HfZr2PdNi3P4 (Pm)

This crystal was derived from HfZr2PdNi3As4 (Pm) by replacing As by P.

We optimised the atoms and lattice with plane-wave r2SCAN in VASP, keeping the symmetry. We then ran the hybrid HSE06 (VASP) on the result. For comparison we relaxed it with PBEsol (VASP) and the machine-learned potential SevenNet-l3i5.

Computing times, on virtual CPUs of a shared Intel Xeon server
Method | k-points | One run
r2SCAN (VASP) | 5×8×4 | not given
PBEsol (VASP) | 5×8×4 | not given
HSE06 (VASP) | 6×8×4 | not given
SevenNet-l3i5 | n/a | under 1 s on 1 CPU
PBEsol+DMFT (w2dynamics) | 10×6×6 | 14 min on 16 CPUs
One run is the wall time to compute the 11-atom cell from scratch, at fixed geometry with those k-points, plus any analysis of its bands, orbitals and charges, which differs between methods. HSE06 (VASP) takes its exact exchange from every second k-point along each axis. DMFT's k-points and times are for primitive cells, which can have fewer atoms, and one run covers its bands and all the iterations of its loop.

The properties listed below are for a state with no moment on Ni. The formation energy's elemental references include orthorhombic P. HSE06 tends to make a metal's bands too wide and its moments too large, so a GGA is often nearer to measurement. The density of states is a broadened average over interpolated bands, and can be 20% or more from the value at the Fermi level itself.

The crystal is monoclinic (Pm). Its primitive cell in POSCAR format:
HfZr2PdNi3P4
1.0
6.3733 0 -0.0597
0 3.7254 0
-0.2084 0 7.0087
Ni P Zr Pd Hf
3 4 2 1 1
Direct
0.1176 0 0.6368
0.8452 0.5 0.7507
0.3166 0.5 0.1366
0.7482 0 0.5884
0.2367 0 0.3195
0.7096 0.5 0.045
0.2156 0.5 0.8209
0.947 0.5 0.375
0.4539 0.5 0.538
0.6115 0 0.2387
0.9973 0 0.0014

Property | r2SCAN | HSE06 | PBEsol | SevenNet-l3i5
Formation energy (eV/atom) | −1.053 | n/a | −1.064 | −1.024
Volume per atom (Å³) | 15.12 | n/a | 14.82 | 15.29
Bulk modulus (GPa) | n/a | n/a | n/a | 142
Density of states within 0.4 eV of E_F (states/eV per atom) | 0.29 | 0.15 | 0.34 | n/a

It has no band gap in r2SCAN, and the states at the Fermi level are mainly Ni d and Zr d. It has none in HSE06 either. Dynamical mean-field theory (PBEsol+DMFT in w2dynamics; U = 8.5 eV and J = 0.93 eV on Ni d; U = 5.1 eV and J = 0.7 eV on Pd d; a static U of 2 eV on P p) describes the paramagnet at 600 K. Such results depend on U and J, and some true Mott insulators stay metals. The paramagnet is a Fermi liquid. It has a mass enhancement of 1.1 and no large unscreened d moment.

At 0 K, SevenNet-l3i5 finds no imaginary vibration in a supercell of 44 atoms.